Relaxed structures: Ni2SeTe2

Films of Ni2SeTe2 with (001) faces were cut to different thicknesses. Each has the bulk's composition, and bare surfaces. Indices refer to the conventional cell of the ordered crystal (P-1). The in-plane lattice was held at the bulk's, and all atoms relaxed.

The (001) surface of Ni2SeTe2 (P-1), 5.0 Å film, relaxed in r2SCAN:
10
Lattice="6.2985 0.0062 0 -0.4434 6.4564 0 0 0 16.8178" pbc="T T F"
Te 0.65 2.416 6.624
Se 1.424 5.614 6.811
Ni 2.517 1.256 7.81
Ni -0.294 4.472 7.859
Te 4.922 0.157 7.95
Te 3.822 3.244 8.868
Ni -0.072 2.139 9.008
Ni 2.296 5.379 8.959
Se 0.578 4.238 10.006
Te 1.795 0.979 10.194

The (001) surface of Ni2SeTe2 (P-1), 5.0 Å film, relaxed in PBEsol:
10
Lattice="6.1964 0.0001 0 -0.4424 6.3775 0 0 0 16.8178" pbc="T T F"
Te 0.6 2.384 6.62
Se 1.383 5.539 6.769
Ni 2.45 1.227 7.796
Ni -0.276 4.413 7.904
Te 4.857 0.16 7.953
Te 3.742 3.191 8.865
Ni 2.236 5.315 8.914
Ni -0.048 2.124 9.022
Se 0.576 4.189 10.049
Te 1.802 0.967 10.198

The (001) surface of Ni2SeTe2 (P-1), 14.9 Å film, relaxed in r2SCAN:
30
Lattice="6.2985 0.0062 0 -0.4434 6.4564 0 0 0 26.749" pbc="T T F"
Te 0.608 2.417 6.617
Se 1.412 5.598 7.058
Te 4.869 0.271 7.716
Ni 5.783 4.529 7.758
Ni 2.404 1.258 7.949
Te 3.693 3.333 8.648
Ni 6.035 2.235 8.945
Ni 2.315 5.414 9.235
Se 0.376 4.232 9.96
Te 1.356 0.926 10.263
Te 3.615 5.924 11.434
Se 4.386 2.54 12.035
Ni 2.376 1.419 12.563
Te 1.038 3.612 12.905
Ni 4.899 4.584 13.109
Ni 2.436 5.601 13.64
Te 0.442 0.109 13.844
Ni 5.402 2.309 14.187
Se 3.393 1.188 14.714
Te 3.72 4.261 15.315
Te 0.124 2.796 16.486
Se 0.661 5.946 16.789
Ni 5.02 4.771 17.514
Ni 1.744 1.493 17.804
Te 4.086 0.395 18.101
Ni 5.374 2.47 18.8
Te 2.91 3.457 19.033
Ni 1.552 5.656 18.991
Se 5.923 4.587 19.691
Te 0.872 1.305 20.132

The (001) surface of Ni2SeTe2 (P-1), 14.9 Å film, relaxed in PBEsol:
30
Lattice="6.1964 0.0001 0 -0.4424 6.3775 0 0 0 26.749" pbc="T T F"
Te 0.647 2.435 6.644
Se 1.342 5.472 7.112
Te 4.727 0.204 7.788
Ni 5.619 4.42 7.846
Ni 2.284 1.208 8.071
Te 3.619 3.197 8.84
Ni 5.968 2.156 8.941
Ni 2.324 5.346 9.256
Se 0.386 4.159 10.008
Te 1.233 0.814 10.353
Te 3.611 5.884 11.433
Se 4.293 2.498 12.024
Ni 2.298 1.382 12.572
Te 1.027 3.573 12.859
Ni 4.794 4.516 13.135
Ni 2.412 5.536 13.614
Te 0.425 0.102 13.89
Ni 5.351 2.292 14.177
Se 3.355 1.177 14.725
Te 3.596 4.168 15.316
Te 0.219 2.86 16.396
Se 0.624 5.893 16.741
Ni 4.883 4.706 17.493
Ni 1.681 1.518 17.808
Te 4.03 0.478 17.909
Ni 5.364 2.466 18.678
Ni 1.587 5.632 18.903
Te 2.921 3.471 18.961
Se 5.864 4.58 19.637
Te 0.805 1.24 20.105

The (001) surface of Ni2SeTe2 (P-1), 19.9 Å film, relaxed in r2SCAN:
40
Lattice="6.2985 0.0062 0 -0.4434 6.4564 0 0 0 31.7146" pbc="T T F"
Te 0.594 2.453 6.56
Se 1.406 5.629 7.003
Te 4.867 0.316 7.642
Ni 5.774 4.566 7.707
Ni 2.402 1.293 7.881
Te 3.68 3.372 8.59
Ni 6.022 2.27 8.89
Ni 2.287 5.44 9.186
Se 0.353 4.268 9.907
Te 1.361 0.967 10.196
Te 3.606 5.952 11.38
Se 4.415 2.568 11.983
Ni 2.395 1.446 12.491
Te 1.056 3.624 12.869
Ni 4.933 4.623 13.021
Ni 2.439 5.634 13.588
Te 0.468 0.137 13.817
Ni 5.415 2.344 14.148
Se 3.395 1.217 14.657
Te 3.756 4.304 15.237
Te 0.169 2.813 16.478
Se 0.53 5.9 17.058
Ni 4.808 4.779 17.566
Te 3.9 0.523 17.898
Ni 1.486 1.483 18.127
Ni 5.291 2.5 18.694
Te 2.868 3.493 18.846
Ni 1.53 5.671 19.224
Se 5.809 4.555 19.732
Te 0.319 1.165 20.335
Te 2.564 6.15 21.519
Se 3.572 2.848 21.807
Ni 1.638 1.676 22.528
Ni 4.201 4.853 22.825
Te 0.245 3.744 23.125
Ni 1.523 5.824 23.834
Ni 4.45 2.557 24.008
Te 5.799 0.35 24.073
Se 2.519 1.488 24.711
Te 3.331 4.664 25.154

The (001) surface of Ni2SeTe2 (P-1), 19.9 Å film, relaxed in PBEsol:
40
Lattice="6.1964 0.0001 0 -0.4424 6.3775 0 0 0 31.7146" pbc="T T F"
Te 0.637 2.443 6.641
Se 1.329 5.467 7.108
Te 4.712 0.208 7.787
Ni 5.605 4.422 7.852
Ni 2.269 1.209 8.066
Ni 5.957 2.155 8.937
Te 3.606 3.194 8.851
Ni 2.312 5.345 9.254
Se 0.375 4.164 10.006
Te 1.228 0.817 10.349
Te 3.607 5.895 11.433
Se 4.31 2.507 12.013
Ni 2.309 1.385 12.557
Te 1.037 3.565 12.86
Ni 4.819 4.531 13.109
Ni 2.408 5.541 13.611
Te 0.448 0.095 13.935
Ni 5.375 2.298 14.173
Se 3.367 1.182 14.705
Te 3.607 4.175 15.284
Te 0.247 2.851 16.431
Se 0.487 5.843 17.009
Ni 4.676 4.728 17.542
Te 3.849 0.553 17.78
Ni 1.447 1.484 18.103
Ni 5.232 2.495 18.605
Te 2.817 3.461 18.855
Ni 1.545 5.64 19.158
Se 5.741 4.519 19.701
Te 0.247 1.13 20.281
Te 2.626 6.208 21.365
Se 3.48 2.861 21.709
Ni 1.543 1.68 22.461
Ni 4.094 4.87 22.778
Te 0.249 3.831 22.864
Ni 1.585 5.817 23.649
Te 5.781 0.441 23.928
Ni 4.446 2.604 23.862
Se 2.525 1.558 24.606
Te 3.218 4.583 25.074
